Computed properties of Sc6Co2Ru3 (Immm)

This crystal was derived from Sc6Ir5 (Immm) by replacing 60% of the Ir by Ru in an ordered pattern, then replacing Ir by Co.

How was it computed?
The DFT code relaxed the cell in r2SCAN, with the DFT code's soft PAW datasets, plane waves to 500 eV, Gaussian smearing of 0.1 eV. A copy was also relaxed with PBEsol and the machine-learned potential SevenNet-l3i5.

Computing times, on virtual CPUs of a shared AMD EPYC server
Method | k-points | One run
r2SCAN | 7×7×7 | 1.8 min on 1 CPU
PBEsol | 7×7×7 | 66 s on 1 CPU
r2SCAN (second run) | 7×7×7 | 62 s on 1 CPU
SevenNet-l3i5 | n/a | under 1 s on 1 CPU
One run is the wall time to compute the 11-atom cell from scratch, at fixed geometry with those k-points, plus any analysis of its bands, orbitals and charges, which differs between methods.

The properties listed below are for a state with no moment on Co. The density of states is a broadened average over interpolated bands, and can be 20% or more from the value at the Fermi level itself.

Where are the atoms?
The crystal is orthorhombic (Immm). Its primitive cell in JSON:
{"lattice_angstrom": [[-4.4871, 0.0, 0.0], [0.0, 6.2754, 0.0], [2.2435, -3.1377, -6.689]], "species": ["Sc", "Sc", "Sc", "Sc", "Sc", "Sc", "Ru", "Ru", "Ru", "Co", "Co"], "fractional": [[0.0, 0.2488, 0.0], [0.0, 0.7512, 0.0], [0.6671, 0.9173, 0.3341], [0.3329, 0.0827, 0.6659], [0.6671, 0.4169, 0.3341], [0.3329, 0.5831, 0.6659], [0.5, 0.0, 0.0], [0.1703, 0.6703, 0.3406], [0.8297, 0.3297, 0.6594], [0.8366, 0.8366, 0.6732], [0.1634, 0.1634, 0.3268]]}

What does the calculation predict?
Method | Formation energy (eV/atom) | Volume per atom (Å³) | Bulk modulus (GPa) | Density of states within 0.4 eV of E_F (states/eV per atom)
r2SCAN | −0.398 | 17.12 | 120 | 0.62
PBEsol | −0.386 | 16.67 | 124 | 0.70
SevenNet-l3i5 | −0.442 | 17.72 | 99 | n/a

It has no band gap in r2SCAN, and the states at the Fermi level are mainly Sc d and Co d.

What is known of its stability?
At 0 K, PBEsol finds no imaginary vibration at the zone centre.